Relaxed structures: WMoO6

Biaxial strain was applied to WMoO6 in the (001) plane. Positive strain is tensile. The atoms and the rest of the lattice relaxed, so that the only stress is the imposed one.

WMoO6 (Fm-3m), +1% biaxial strain in the (001) plane, relaxed in PBEsol (GPAW):
{"group": "I4/mmm", "cell": {"a": 5.418, "c": 7.576}, "sites": [["Mo", "2a", 0, 0, 0], ["O", "4e", 0, 0, 0.2445], ["O", "8h", 0.2478, 0.2478, 0.5], ["W", "2b", 0, 0, 0.5]]}

WMoO6 (Fm-3m), +2% biaxial strain in the (001) plane, relaxed in PBEsol (GPAW):
{"group": "I4/mmm", "cell": {"a": 5.471, "c": 7.567}, "sites": [["Mo", "2a", 0, 0, 0], ["O", "4e", 0, 0, 0.2439], ["O", "8h", 0.2472, 0.2472, 0.5], ["W", "2b", 0, 0, 0.5]]}

WMoO6 (Fm-3m), +3% biaxial strain in the (001) plane, relaxed in PBEsol (GPAW):
{"group": "I4/mmm", "cell": {"a": 5.525, "c": 7.559}, "sites": [["Mo", "2a", 0, 0, 0], ["O", "4e", 0, 0, 0.2433], ["O", "8h", 0.2464, 0.2464, 0.5], ["W", "2b", 0, 0, 0.5]]}

WMoO6 (Fm-3m), +3% biaxial strain in the (001) plane, other dimensions held, relaxed in PBEsol (GPAW):
{"group": "I4/mmm", "cell": {"a": 5.525, "c": 7.586}, "sites": [["Mo", "2a", 0, 0, 0], ["O", "4e", 0, 0, 0.2431], ["O", "8h", 0.2463, 0.2463, 0.5], ["W", "2b", 0, 0, 0.5]]}
